Relaxed structures: BaCdPF

One point defect at a time was put into BaCdPF: Cd vacancy; Ba vacancy. The perfect cell has 32 atoms. Its lattice was held, and the atoms relaxed.

BaCdPF (P4/nmm), relaxed in PBEsol (Quantum ESPRESSO):
{"group": "P4/nmm", "origin": 2, "cell": {"a": 4.304, "c": 9.402}, "sites": [["Ba", "2c", 0.25, 0.25, 0.3395], ["Cd", "2a", 0.25, 0.75, 0], ["F", "2b", 0.25, 0.75, 0.5], ["P", "2c", 0.25, 0.25, 0.8286]]}

A neutral Cd vacancy in BaCdPF (P4/nmm), 32-atom cell, spin-polarized, relaxed in PBEsol (Quantum ESPRESSO):
{"group": "I-4m2", "cell": {"a": 8.608, "c": 18.803}, "sites": [["Ba", "8i", 0, 0.2484, 0.4198], ["Ba", "8i", 0, 0.251, 0.9201], ["Cd", "2c", 0, 0.5, 0.25], ["Cd", "4e", 0, 0, 0.2542], ["Cd", "8h", 0.2314, 0.2686, 0.75], ["F", "2a", 0, 0, 0], ["F", "2b", 0, 0, 0.5], ["F", "4f", 0, 0.5, 0.0006], ["F", "8g", 0.2496, 0.2496, 0], ["P", "8i", 0, 0.2475, 0.6626], ["P", "8i", 0, 0.2478, 0.1686]]}

A neutral Ba vacancy in BaCdPF (P4/nmm), 32-atom cell, relaxed in PBEsol (Quantum ESPRESSO):
{"group": "I4mm", "cell": {"a": 8.608, "c": 18.803}, "sites": [["Ba", "2a", 0, 0, 0.6679], ["Ba", "4b", 0, 0.5, 0.1714], ["Ba", "8c", 0.2481, 0.2481, 0.3246], ["Cd", "8d", 0, 0.2483, 0.0029], ["Cd", "8d", 0, 0.2487, 0.4982], ["F", "8d", 0, 0.244, 0.7475], ["F", "8d", 0, 0.2765, 0.2573], ["P", "2a", 0, 0, 0.4125], ["P", "2a", 0, 0, 0.917], ["P", "4b", 0, 0.5, 0.4167], ["P", "8c", 0.2466, 0.2466, 0.5837]]}
